Trigonal Hf4MoN5 from first principles

This crystal was built from Ti4MoN5 (R-3m; itself made from TiN by substitution) by replacing Ti by Hf.

We optimised the atoms and lattice with plane-wave PBE in VASP, keeping the symmetry. For comparison we relaxed it with the machine-learned potential MACE-MPA-0.

Computing times, on virtual CPUs of a shared server
Method | k-points | One run
PBE (VASP) | 11×11×11 | 3.4 min on 4 CPUs
r2SCAN (VASP) | 11×11×11 | 5.6 min on 8 CPUs
MACE-MPA-0 | n/a | under 1 s on 1 CPU
One run is the wall time to compute the 10-atom cell from scratch, at fixed geometry with those k-points, plus any analysis of its bands, orbitals and charges, which differs between methods.

The density of states is a broadened average over interpolated bands, and can be 20% or more from the value at the Fermi level itself.

Property | PBE | MACE-MPA-0
Formation energy (eV/atom) | −1.429 | −1.496
Volume per atom (Å³) | 11.37 | 11.46
Bulk modulus (GPa) | n/a | 271
Density of states at E_F (states/eV per atom) | 0.41 | n/a

It has no band gap in PBE, and the states at the Fermi level are mainly Mo d and Hf d.

At 0 K, MACE-MPA-0 finds it unstable, with imaginary vibration in a supercell of 40 atoms (down to 119i cm⁻¹).

The crystal is trigonal (R-3m). Its primitive cell in extended XYZ format, in Å:
10
Lattice="-1.6002 -2.7716 0 -1.6002 2.7716 0 1.6002 -0.9239 -12.8218" pbc="T T T"
N -1.6 -0.924 -1.251
N 0 0 -11.571
N -1.6 -0.924 -9.055
N 0 -1.848 -6.411
N 0 0 -3.767
Hf -1.6 0.924 -2.45
Hf 0 -1.848 -10.371
Hf 0 0 -7.71
Hf -1.6 -0.924 -5.112
Mo 0 0 0